Relaxed structures: MgZr2Sn

Films of MgZr2Sn with (100) faces were cut to different thicknesses. Each has the bulk's composition, and bare surfaces. Indices refer to the conventional cell of the ordered crystal (I4/mmm). On the tetragonal axes of the simpler crystal in which Mg and Sn aren't told apart, (100) is of the type {110}. The in-plane lattice was held at the bulk's, and all atoms relaxed.

MgZr2Sn (I4/mmm), relaxed in PBEsol:
{"group": "I4/mmm", "cell": {"a": 4.321, "c": 9.013}, "sites": [["Mg", "2a", 0, 0, 0], ["Sn", "2b", 0, 0, 0.5], ["Zr", "4d", 0, 0.5, 0.25]]}

MgZr2Sn (I4/mmm), relaxed in r2SCAN+D3(BJ)-ATM+SOC:
{"group": "I4/mmm", "cell": {"a": 4.345, "c": 9.068}, "sites": [["Mg", "2a", 0, 0, 0], ["Sn", "2b", 0, 0, 0.5], ["Zr", "4d", 0, 0.5, 0.25]]}

The (100) surface of MgZr2Sn (I4/mmm), 4.3 Å film, relaxed in r2SCAN:
8
Lattice="9.1093 0 0 0 4.3626 0 0 0 15.1604" pbc="T T F"
Mg 4.555 2.181 6.277
Zr 2.028 0 6.549
Zr 7.081 0 6.549
Sn 0 2.181 6.676
Sn 4.555 0 8.485
Zr 2.526 2.181 8.611
Zr 6.583 2.181 8.611
Mg 0 0 8.883

The (100) surface of MgZr2Sn (I4/mmm), 4.3 Å film, relaxed in PBEsol:
8
Lattice="9.0126 0 0 0 4.3208 0 0 0 15.1604" pbc="T T F"
Mg 4.506 2.16 6.264
Zr 2.016 0 6.565
Zr 6.997 0 6.565
Sn 0 2.16 6.685
Sn 4.506 0 8.475
Zr 2.491 2.16 8.596
Zr 6.522 2.16 8.596
Mg 0 0 8.896

The (100) surface of MgZr2Sn (I4/mmm), 4.3 Å film, relaxed in r2SCAN+D3(BJ)-ATM+SOC:
8
Lattice="9.071 0 0 0 4.3441 0 0 0 15.1604" pbc="T T F"
Mg 4.535 2.172 6.282
Zr 2.026 0 6.544
Zr 7.045 0 6.544
Sn 0 2.172 6.668
Sn 4.535 0 8.492
Zr 2.51 2.172 8.616
Zr 6.561 2.172 8.616
Mg 0 0 8.879

The (100) surface of MgZr2Sn (I4/mmm), 6.5 Å film, relaxed in r2SCAN:
12
Lattice="9.1093 0 0 0 4.3626 0 0 0 17.3208" pbc="T T F"
Sn 0 2.181 6.416
Mg 4.555 2.181 6.448
Zr 2.135 0 6.511
Zr 6.974 0 6.511
Mg 0 0 8.66
Sn 4.555 0 8.66
Zr 2.263 2.181 8.66
Zr 6.846 2.181 8.66
Zr 2.135 0 10.81
Zr 6.974 0 10.81
Sn 0 2.181 10.905
Mg 4.555 2.181 10.872

The (100) surface of MgZr2Sn (I4/mmm), 6.5 Å film, relaxed in PBEsol:
12
Lattice="9.0126 0 0 0 4.3208 0 0 0 17.3208" pbc="T T F"
Mg 4.506 2.16 6.353
Sn 0 2.16 6.495
Zr 2.134 0 6.586
Zr 6.878 0 6.586
Mg 0 0 8.66
Sn 4.506 0 8.66
Zr 2.347 2.16 8.66
Zr 6.665 2.16 8.66
Zr 2.134 0 10.734
Zr 6.878 0 10.734
Sn 0 2.16 10.826
Mg 4.506 2.16 10.968

The (100) surface of MgZr2Sn (I4/mmm), 6.5 Å film, relaxed in r2SCAN+D3(BJ)-ATM+SOC:
12
Lattice="9.071 0 0 0 4.3441 0 0 0 17.3208" pbc="T T F"
Sn 0 2.172 6.419
Mg 4.535 2.172 6.449
Zr 2.13 0 6.507
Zr 6.941 0 6.507
Mg 0 0 8.66
Sn 4.535 0 8.66
Zr 2.255 2.172 8.66
Zr 6.816 2.172 8.66
Zr 2.13 0 10.814
Zr 6.941 0 10.814
Sn 0 2.172 10.902
Mg 4.535 2.172 10.872

The (100) surface of MgZr2Sn (I4/mmm), 8.6 Å film, relaxed in r2SCAN:
16
Lattice="9.1093 0 0 0 4.3626 0 0 0 19.4811" pbc="T T F"
Mg 4.555 2.181 6.388
Zr 2.114 0 6.523
Zr 6.996 0 6.523
Sn 0 2.181 6.452
Sn 4.555 0 8.533
Mg 0 0 8.7
Zr 2.245 2.181 8.659
Zr 6.864 2.181 8.659
Zr 2.309 0 10.822
Zr 6.8 0 10.822
Mg 4.555 2.181 10.781
Sn 0 2.181 10.948
Sn 4.555 0 13.029
Zr 2.441 2.181 12.958
Zr 6.668 2.181 12.958
Mg 0 0 13.093

The (100) surface of MgZr2Sn (I4/mmm), 8.6 Å film, relaxed in PBEsol:
16
Lattice="9.0126 0 0 0 4.3208 0 0 0 19.4811" pbc="T T F"
Mg 4.506 2.16 6.37
Sn 0 2.16 6.481
Zr 2.107 0 6.565
Zr 6.905 0 6.565
Sn 4.506 0 8.543
Mg 0 0 8.704
Zr 2.229 2.16 8.676
Zr 6.784 2.16 8.676
Zr 2.278 0 10.805
Zr 6.735 0 10.805
Mg 4.506 2.16 10.777
Sn 0 2.16 10.938
Zr 2.399 2.16 12.916
Zr 6.614 2.16 12.916
Sn 4.506 0 13.001
Mg 0 0 13.111

The (100) surface of MgZr2Sn (I4/mmm), 8.6 Å film, relaxed in r2SCAN+D3(BJ)-ATM+SOC:
16
Lattice="9.071 0 0 0 4.3441 0 0 0 19.4811" pbc="T T F"
Mg 4.535 2.172 6.392
Zr 2.111 0 6.524
Zr 6.96 0 6.524
Sn 0 2.172 6.458
Sn 4.535 0 8.539
Mg 0 0 8.7
Zr 2.237 2.172 8.661
Zr 6.834 2.172 8.661
Zr 2.299 0 10.82
Zr 6.772 0 10.82
Mg 4.535 2.172 10.781
Sn 0 2.172 10.942
Sn 4.535 0 13.023
Zr 2.425 2.172 12.957
Zr 6.646 2.172 12.957
Mg 0 0 13.089
